Relaxed structures: BaSr2CaO4

Biaxial strain was applied to BaSr2CaO4 in the (001) plane. Positive strain is tensile. Indices refer to the conventional cell of the ordered crystal (Cmmm). The atoms and the rest of the lattice relaxed, so that the only stress is the imposed one.

BaSr2CaO4 (Cmmm), relaxed in r2SCAN (our DFT code):
{"group": "Cmmm", "cell": {"a": 7.332, "b": 10.335, "c": 3.641}, "sites": [["Ba", "2a", 0, 0, 0], ["Ca", "2b", 0, 0.5, 0], ["O", "4h", 0.2297, 0.5, 0.5], ["O", "4i", 0, 0.2598, 0], ["Sr", "4f", 0.25, 0.25, 0.5]]}

BaSr2CaO4 (Cmmm), relaxed in MS2 (VASP):
{"group": "Cmmm", "cell": {"a": 7.334, "b": 10.344, "c": 3.646}, "sites": [["Ba", "2a", 0, 0, 0], ["Ca", "2b", 0, 0.5, 0], ["O", "4h", 0.2311, 0.5, 0.5], ["O", "4i", 0, 0.2591, 0], ["Sr", "4f", 0.25, 0.25, 0.5]]}

BaSr2CaO4 (Cmmm), relaxed in LDA (SIESTA):
{"group": "Cmmm", "cell": {"a": 7.215, "b": 10.175, "c": 3.585}, "sites": [["Ba", "2a", 0, 0, 0], ["Ca", "2b", 0, 0.5, 0], ["O", "4h", 0.229, 0.5, 0.5], ["O", "4i", 0, 0.2602, 0], ["Sr", "4f", 0.25, 0.25, 0.5]]}

BaSr2CaO4 (Cmmm), -0.8% biaxial strain in the (001) plane, relaxed in r2SCAN (our DFT code):
{"group": "Cmmm", "cell": {"a": 7.273, "b": 10.253, "c": 3.662}, "sites": [["Ba", "2a", 0, 0, 0], ["Ca", "2b", 0, 0.5, 0], ["O", "4h", 0.2301, 0.5, 0.5], ["O", "4i", 0, 0.2606, 0], ["Sr", "4f", 0.25, 0.25, 0.5]]}

BaSr2CaO4 (Cmmm), -0.8% biaxial strain in the (001) plane, relaxed in PBEsol (our DFT code):
{"group": "Cmmm", "cell": {"a": 7.217, "b": 10.176, "c": 3.636}, "sites": [["Ba", "2a", 0, 0, 0], ["Ca", "2b", 0, 0.5, 0], ["O", "4h", 0.2306, 0.5, 0.5], ["O", "4i", 0, 0.2603, 0], ["Sr", "4f", 0.25, 0.25, 0.5]]}

BaSr2CaO4 (Cmmm), -0.8% biaxial strain in the (001) plane, relaxed in MS2 (VASP):
{"group": "Cmmm", "cell": {"a": 7.276, "b": 10.262, "c": 3.668}, "sites": [["Ba", "2a", 0, 0, 0], ["Ca", "2b", 0, 0.5, 0], ["O", "4h", 0.2314, 0.5, 0.5], ["O", "4i", 0, 0.2597, 0], ["Sr", "4f", 0.25, 0.25, 0.5]]}

BaSr2CaO4 (Cmmm), -0.8% biaxial strain in the (001) plane, relaxed in LDA (SIESTA):
{"group": "Cmmm", "cell": {"a": 7.158, "b": 10.093, "c": 3.606}, "sites": [["Ba", "2a", 0, 0, 0], ["Ca", "2b", 0, 0.5, 0], ["O", "4h", 0.2294, 0.5, 0.5], ["O", "4i", 0, 0.2611, 0], ["Sr", "4f", 0.25, 0.25, 0.5]]}

BaSr2CaO4 (Cmmm), -1.6% biaxial strain in the (001) plane, relaxed in r2SCAN (our DFT code):
{"group": "Cmmm", "cell": {"a": 7.215, "b": 10.17, "c": 3.685}, "sites": [["Ba", "2a", 0, 0, 0], ["Ca", "2b", 0, 0.5, 0], ["O", "4h", 0.2304, 0.5, 0.5], ["O", "4i", 0, 0.2613, 0], ["Sr", "4f", 0.25, 0.25, 0.5]]}

BaSr2CaO4 (Cmmm), -1.6% biaxial strain in the (001) plane, relaxed in PBEsol (our DFT code):
{"group": "Cmmm", "cell": {"a": 7.159, "b": 10.094, "c": 3.659}, "sites": [["Ba", "2a", 0, 0, 0], ["Ca", "2b", 0, 0.5, 0], ["O", "4h", 0.231, 0.5, 0.5], ["O", "4i", 0, 0.261, 0], ["Sr", "4f", 0.25, 0.25, 0.5]]}

BaSr2CaO4 (Cmmm), -1.6% biaxial strain in the (001) plane, relaxed in MS2 (VASP):
{"group": "Cmmm", "cell": {"a": 7.217, "b": 10.179, "c": 3.69}, "sites": [["Ba", "2a", 0, 0, 0], ["Ca", "2b", 0, 0.5, 0], ["O", "4h", 0.2317, 0.5, 0.5], ["O", "4i", 0, 0.2603, 0], ["Sr", "4f", 0.25, 0.25, 0.5]]}

BaSr2CaO4 (Cmmm), -1.6% biaxial strain in the (001) plane, relaxed in LDA (SIESTA):
{"group": "Cmmm", "cell": {"a": 7.1, "b": 10.012, "c": 3.629}, "sites": [["Ba", "2a", 0, 0, 0], ["Ca", "2b", 0, 0.5, 0], ["O", "4h", 0.2296, 0.5, 0.5], ["O", "4i", 0, 0.2617, 0], ["Sr", "4f", 0.25, 0.25, 0.5]]}

BaSr2CaO4 (Cmmm), -2.4% biaxial strain in the (001) plane, relaxed in r2SCAN (our DFT code):
{"group": "Cmmm", "cell": {"a": 7.156, "b": 10.088, "c": 3.708}, "sites": [["Ba", "2a", 0, 0, 0], ["Ca", "2b", 0, 0.5, 0], ["O", "4h", 0.2307, 0.5, 0.5], ["O", "4i", 0, 0.2619, 0], ["Sr", "4f", 0.25, 0.25, 0.5]]}

BaSr2CaO4 (Cmmm), -2.4% biaxial strain in the (001) plane, relaxed in PBEsol (our DFT code):
{"group": "Cmmm", "cell": {"a": 7.101, "b": 10.012, "c": 3.683}, "sites": [["Ba", "2a", 0, 0, 0], ["Ca", "2b", 0, 0.5, 0], ["O", "4h", 0.2313, 0.5, 0.5], ["O", "4i", 0, 0.2617, 0], ["Sr", "4f", 0.25, 0.25, 0.5]]}

BaSr2CaO4 (Cmmm), -2.4% biaxial strain in the (001) plane, relaxed in MS2 (VASP):
{"group": "Cmmm", "cell": {"a": 7.158, "b": 10.096, "c": 3.713}, "sites": [["Ba", "2a", 0, 0, 0], ["Ca", "2b", 0, 0.5, 0], ["O", "4h", 0.2319, 0.5, 0.5], ["O", "4i", 0, 0.2609, 0], ["Sr", "4f", 0.25, 0.25, 0.5]]}

BaSr2CaO4 (Cmmm), -2.4% biaxial strain in the (001) plane, relaxed in LDA (SIESTA):
{"group": "Cmmm", "cell": {"a": 7.042, "b": 9.93, "c": 3.653}, "sites": [["Ba", "2a", 0, 0, 0], ["Ca", "2b", 0, 0.5, 0], ["O", "4h", 0.2299, 0.5, 0.5], ["O", "4i", 0, 0.2624, 0], ["Sr", "4f", 0.25, 0.25, 0.5]]}

BaSr2CaO4 (Cmmm), -2.4% biaxial strain in the (001) plane, other dimensions held, relaxed in r2SCAN (our DFT code):
{"group": "Cmmm", "cell": {"a": 7.156, "b": 10.088, "c": 3.641}, "sites": [["Ba", "2a", 0, 0, 0], ["Ca", "2b", 0, 0.5, 0], ["O", "4h", 0.2295, 0.5, 0.5], ["O", "4i", 0, 0.2614, 0], ["Sr", "4f", 0.25, 0.25, 0.5]]}

BaSr2CaO4 (Cmmm), -2.4% biaxial strain in the (001) plane, other dimensions held, relaxed in PBEsol (our DFT code):
{"group": "Cmmm", "cell": {"a": 7.101, "b": 10.012, "c": 3.614}, "sites": [["Ba", "2a", 0, 0, 0], ["Ca", "2b", 0, 0.5, 0], ["O", "4h", 0.2299, 0.5, 0.5], ["O", "4i", 0, 0.2611, 0], ["Sr", "4f", 0.25, 0.25, 0.5]]}

BaSr2CaO4 (Cmmm), -2.4% biaxial strain in the (001) plane, other dimensions held, relaxed in MS2 (VASP):
{"group": "Cmmm", "cell": {"a": 7.158, "b": 10.096, "c": 3.646}, "sites": [["Ba", "2a", 0, 0, 0], ["Ca", "2b", 0, 0.5, 0], ["O", "4h", 0.2308, 0.5, 0.5], ["O", "4i", 0, 0.2605, 0], ["Sr", "4f", 0.25, 0.25, 0.5]]}

BaSr2CaO4 (Cmmm), -2.4% biaxial strain in the (001) plane, other dimensions held, relaxed in LDA (SIESTA):
{"group": "Cmmm", "cell": {"a": 7.042, "b": 9.93, "c": 3.585}, "sites": [["Ba", "2a", 0, 0, 0], ["Ca", "2b", 0, 0.5, 0], ["O", "4h", 0.2286, 0.5, 0.5], ["O", "4i", 0, 0.2619, 0], ["Sr", "4f", 0.25, 0.25, 0.5]]}
